Relaxed structures: RhIn

In RhIn, a fraction x of the Rh atoms was replaced by Ir. Every composition used one cell of 8 atoms with 4 of these sites, and the atoms and the lattice relaxed.

RhIn (Pm-3m), relaxed in TM (VASP):
{"group": "Pm-3m", "cell": {"a": 3.198}, "sites": [["In", "1b", 0.5, 0.5, 0.5], ["Rh", "1a", 0, 0, 0]]}

IrRh3In4 (Im-3m), relaxed in PBEsol (our DFT code):
{"group": "Im-3m", "cell": {"a": 6.389}, "sites": [["In", "8c", 0.25, 0.25, 0.25], ["Ir", "2a", 0, 0, 0], ["Rh", "6b", 0, 0, 0.5]]}

IrRh3In4 (Im-3m), relaxed in TM (VASP):
{"group": "Im-3m", "cell": {"a": 6.404}, "sites": [["In", "8c", 0.25, 0.25, 0.25], ["Ir", "2a", 0, 0, 0], ["Rh", "6b", 0, 0, 0.5]]}

IrRh3In4 (Im-3m), relaxed in r2SCAN+SOC (our DFT code):
{"group": "Im-3m", "cell": {"a": 6.419}, "sites": [["In", "8c", 0.25, 0.25, 0.25], ["Ir", "2a", 0, 0, 0], ["Rh", "6b", 0, 0, 0.5]]}

IrRh3In4 (Im-3m), relaxed in HSE06 (our DFT code):
{"group": "Im-3m", "cell": {"a": 6.405}, "sites": [["In", "8c", 0.25, 0.25, 0.25], ["Ir", "2a", 0, 0, 0], ["Rh", "6b", 0, 0, 0.5]]}

IrRhIn2 (P4/mmm), relaxed in LDA (VASP):
{"group": "P4/mmm", "cell": {"a": 4.547, "c": 3.11}, "sites": [["In", "2e", 0, 0.5, 0.5], ["Ir", "1a", 0, 0, 0], ["Rh", "1c", 0.5, 0.5, 0]]}

IrRhIn2 (P4/mmm), relaxed in TM (VASP):
{"group": "P4/mmm", "cell": {"a": 4.579, "c": 3.145}, "sites": [["In", "2e", 0, 0.5, 0.5], ["Ir", "1a", 0, 0, 0], ["Rh", "1c", 0.5, 0.5, 0]]}

IrRhIn2 (P4/mmm), relaxed in HSE06 (our DFT code):
{"group": "P4/mmm", "cell": {"a": 4.586, "c": 3.138}, "sites": [["In", "2e", 0, 0.5, 0.5], ["Ir", "1a", 0, 0, 0], ["Rh", "1c", 0.5, 0.5, 0]]}

IrRhIn2 (P4/mmm), relaxed in optB88-vdW (CP2K):
{"group": "P4/mmm", "cell": {"a": 4.664, "c": 3.189}, "sites": [["In", "2e", 0, 0.5, 0.5], ["Ir", "1a", 0, 0, 0], ["Rh", "1c", 0.5, 0.5, 0]]}

Ir3RhIn4 (Im-3m), unstable to distortion according to a learned potential, relaxed in PBEsol (our DFT code):
{"group": "Im-3m", "cell": {"a": 6.413}, "sites": [["In", "8c", 0.25, 0.25, 0.25], ["Ir", "6b", 0, 0, 0.5], ["Rh", "2a", 0, 0, 0]]}

Ir3RhIn4 (Im-3m), unstable to distortion according to a learned potential, relaxed in TM (VASP):
{"group": "Im-3m", "cell": {"a": 6.42}, "sites": [["In", "8c", 0.25, 0.25, 0.25], ["Ir", "6b", 0, 0, 0.5], ["Rh", "2a", 0, 0, 0]]}

Ir3RhIn4 (Im-3m), unstable to distortion according to a learned potential, relaxed in r2SCAN+SOC (our DFT code):
{"group": "Im-3m", "cell": {"a": 6.442}, "sites": [["In", "8c", 0.25, 0.25, 0.25], ["Ir", "6b", 0, 0, 0.5], ["Rh", "2a", 0, 0, 0]]}

Ir3RhIn4 (Im-3m), unstable to distortion according to a learned potential, relaxed in HSE06 (our DFT code):
{"group": "Im-3m", "cell": {"a": 6.425}, "sites": [["In", "8c", 0.25, 0.25, 0.25], ["Ir", "6b", 0, 0, 0.5], ["Rh", "2a", 0, 0, 0]]}

IrIn (Pm-3m), relaxed in r2SCAN (our DFT code):
{"group": "Pm-3m", "cell": {"a": 3.225}, "sites": [["In", "1b", 0.5, 0.5, 0.5], ["Ir", "1a", 0, 0, 0]]}

IrIn (Pm-3m), relaxed in LDA (VASP):
{"group": "Pm-3m", "cell": {"a": 3.194}, "sites": [["In", "1b", 0.5, 0.5, 0.5], ["Ir", "1a", 0, 0, 0]]}

IrIn (Pm-3m), relaxed in TM (VASP):
{"group": "Pm-3m", "cell": {"a": 3.214}, "sites": [["In", "1b", 0.5, 0.5, 0.5], ["Ir", "1a", 0, 0, 0]]}

IrIn (Pm-3m), relaxed in r2SCAN+SOC (our DFT code):
{"group": "Pm-3m", "cell": {"a": 3.226}, "sites": [["In", "1b", 0.5, 0.5, 0.5], ["Ir", "1a", 0, 0, 0]]}

IrIn (Pm-3m), relaxed in HSE06 (our DFT code):
{"group": "Pm-3m", "cell": {"a": 3.217}, "sites": [["In", "1b", 0.5, 0.5, 0.5], ["Ir", "1a", 0, 0, 0]]}

IrIn (Pm-3m), relaxed in optB88-vdW (CP2K):
{"group": "Pm-3m", "cell": {"a": 3.27}, "sites": [["In", "1b", 0.5, 0.5, 0.5], ["Ir", "1a", 0, 0, 0]]}
